Relaxed structures: ZnSnO3

Biaxial strain was applied to ZnSnO3 in the (10-10) plane. Positive strain is tensile. The atoms and the rest of the lattice relaxed, so that the only stress is the imposed one.

ZnSnO3 (R-3), -0.5% biaxial strain in the (10-10) plane, relaxed in PBEsol (VASP):
{"group": "P-1", "cell": {"a": 5.289, "b": 5.325, "c": 5.571, "alpha": 118.45, "beta": 90.04, "gamma": 119.71}, "sites": [["O", "2i", 0.051, 0.8085, 0.2543], ["O", "2i", 0.2424, 0.7946, 0.7471], ["O", "2i", 0.4459, 0.4949, 0.252], ["Sn", "2i", 0.1487, 0.2968, 0.4465], ["Zn", "2i", 0.3669, 0.732, 0.0951]]}

ZnSnO3 (R-3), +0.5% biaxial strain in the (10-10) plane, relaxed in PBEsol (VASP):
{"group": "P-1", "cell": {"a": 5.301, "b": 5.307, "c": 5.612, "alpha": 90.53, "beta": 118.03, "gamma": 119.53}, "sites": [["O", "2i", 0.192, 0.9503, 0.745], ["O", "2i", 0.2051, 0.7578, 0.2528], ["O", "2i", 0.4965, 0.4451, 0.2542], ["Sn", "2i", 0.2985, 0.15, 0.4479], ["Zn", "2i", 0.2689, 0.6356, 0.9061]]}

ZnSnO3 (R-3), +1% biaxial strain in the (10-10) plane, relaxed in PBEsol (VASP):
{"group": "P-1", "cell": {"a": 5.285, "b": 5.302, "c": 5.623, "alpha": 91.19, "beta": 117.58, "gamma": 119.06}, "sites": [["O", "2i", 0.1905, 0.95, 0.7432], ["O", "2i", 0.2063, 0.7577, 0.2518], ["O", "2i", 0.4976, 0.4432, 0.2552], ["Sn", "2i", 0.2992, 0.1511, 0.4489], ["Zn", "2i", 0.2668, 0.6364, 0.906]]}

ZnSnO3 (R-3), +1% biaxial strain in the (10-10) plane, other dimensions held, relaxed in PBEsol (VASP):
{"group": "P-1", "cell": {"a": 5.329, "b": 5.329, "c": 5.636, "alpha": 61.94, "beta": 61.94, "gamma": 60.49}, "sites": [["O", "2i", 0.0502, 0.447, 0.7445], ["O", "2i", 0.2411, 0.9511, 0.254], ["O", "2i", 0.4456, 0.7588, 0.7449], ["Sn", "2i", 0.1504, 0.15, 0.5508], ["Zn", "2i", 0.3658, 0.3638, 0.9045]]}
